Monoclinic In2Ga4Se9 from first principles

In2Ga4Se9 was derived from In2Se3 (P-3m1) by replacing 66.7% of the In by Ga in an ordered pattern.

How was it computed?
VASP relaxed the cell in r2SCAN+D3(BJ), with PBE PAW potentials (Ga_d, Se, In_d), a 450 eV cutoff, Gaussian smearing of 0.1 eV. That geometry also served for the hybrid HSE12s (VASP). A copy was also relaxed with rev-vdW-DF2 (VASP).

Computing times, on virtual CPUs of a shared Intel Xeon server
Method | k-points | One run
r2SCAN+D3(BJ) (VASP) | 6×6×4 | not given
r2SCAN+D3(BJ) (GPAW) | 6×6×4 | 8.1 min on 8 CPUs
rev-vdW-DF2 (VASP) | 6×6×4 | not given
r2SCAN-L (VASP) | 6×6×4 | not given
HSE12s (VASP) | 3×3×2 | not given
HSE06+D3(BJ) (VASP) | 6×6×4 | not given
One run is the wall time to compute the 15-atom cell from scratch, at fixed geometry with those k-points, plus any analysis of its bands, orbitals and charges, which differs between methods. HSE06+D3(BJ) (VASP) takes its exact exchange from every second k-point along each axis.

A machine-learned potential finds that this structure, once disturbed, distorts and gains at least 39 meV per atom. HSE12s is a refit of the screened hybrid HSE06, with more exact exchange of half the range.

What does the calculation predict?
Property | r2SCAN+D3(BJ) | HSE12s | rev-vdW-DF2
Band gap (eV) | 0.00 | 0.27 | 0.00
Formation energy (eV/atom) | −0.561 | n/a | −0.432
Volume per atom (Å³) | 23.39 | n/a | 23.67

It has no band gap in r2SCAN+D3(BJ).

Where are the atoms?
The crystal is monoclinic (C2/m). Its primitive cell in extended XYZ format, in Å:
15
Lattice="5.6907 3.2945 -0.0049 -0.0078 -6.5755 -0.0049 0.0113 -0.0065 -9.381" pbc="T T T"
Se 5.675 3.267 -0.005
Se 1.907 -3.258 -0.005
Se 3.791 0.005 -0.005
Se 5.581 -1.029 -3.123
Se 1.904 -1.227 -3.05
Se 3.914 2.255 -3.05
Se 2.012 1.031 -6.267
Se 3.679 -2.253 -6.341
Se 5.69 1.23 -6.341
In 0.022 -4.399 -7.611
In 1.873 -5.468 -1.78
Ga 1.894 -1.063 -7.549
Ga 3.759 -4.394 -7.554
Ga 3.827 -2.179 -1.842
Ga 0.009 -2.229 -1.837

In has 6 Se at 2.65 to 2.83 Å; Ga has 6 Se at 2.46 to 2.87 Å.